Relaxed structures: Ga3NPAs

In Ga3NPAs, every Ga atom was replaced by B or In. Each began in the structure of Ga3NPAs, and the atoms and the lattice relaxed within its symmetry.

Ga3NPAs (P3m1), relaxed in r2SCAN (GPAW):
{"group": "P3m1", "cell": {"a": 3.712, "c": 9.147}, "sites": [["As", "1c", "2/3", "1/3", 0.9266], ["Ga", "1a", 0, 0, 0.0368], ["Ga", "1b", "1/3", "2/3", 0.3078], ["Ga", "1c", "2/3", "1/3", 0.6604], ["N", "1a", 0, 0, 0.2521], ["P", "1b", "1/3", "2/3", 0.5664]]}

Ga3NPAs (P3m1), relaxed in PBE (CP2K):
{"group": "P3m1", "cell": {"a": 3.756, "c": 9.255}, "sites": [["As", "1c", "2/3", "1/3", 0.9261], ["Ga", "1a", 0, 0, 0.0385], ["Ga", "1b", "1/3", "2/3", 0.3088], ["Ga", "1c", "2/3", "1/3", 0.6579], ["N", "1a", 0, 0, 0.2516], ["P", "1b", "1/3", "2/3", 0.5671]]}

B3NPAs (P3m1), unstable to distortion according to a learned potential, relaxed in PBEsol (VASP):
{"group": "P3m1", "cell": {"a": 3.09, "c": 7.543}, "sites": [["As", "1c", "2/3", "1/3", 0.9294], ["B", "1a", 0, 0, 0.0391], ["B", "1b", "1/3", "2/3", 0.3108], ["B", "1c", "2/3", "1/3", 0.6565], ["N", "1a", 0, 0, 0.2456], ["P", "1b", "1/3", "2/3", 0.5686]]}

B3NPAs (P3m1), unstable to distortion according to a learned potential, relaxed in r2SCAN (GPAW):
{"group": "P3m1", "cell": {"a": 3.104, "c": 7.55}, "sites": [["As", "1c", "2/3", "1/3", 0.93], ["B", "1a", 0, 0, 0.0377], ["B", "1b", "1/3", "2/3", 0.3117], ["B", "1c", "2/3", "1/3", 0.6567], ["N", "1a", 0, 0, 0.2447], ["P", "1b", "1/3", "2/3", 0.5692]]}

In3NPAs (P3m1), relaxed in PBE (CP2K):
{"group": "P3m1", "cell": {"a": 4.061, "c": 10.101}, "sites": [["As", "1c", "2/3", "1/3", 0.9241], ["In", "1a", 0, 0, 0.037], ["In", "1b", "1/3", "2/3", 0.3088], ["In", "1c", "2/3", "1/3", 0.6601], ["N", "1a", 0, 0, 0.2539], ["P", "1b", "1/3", "2/3", 0.5661]]}
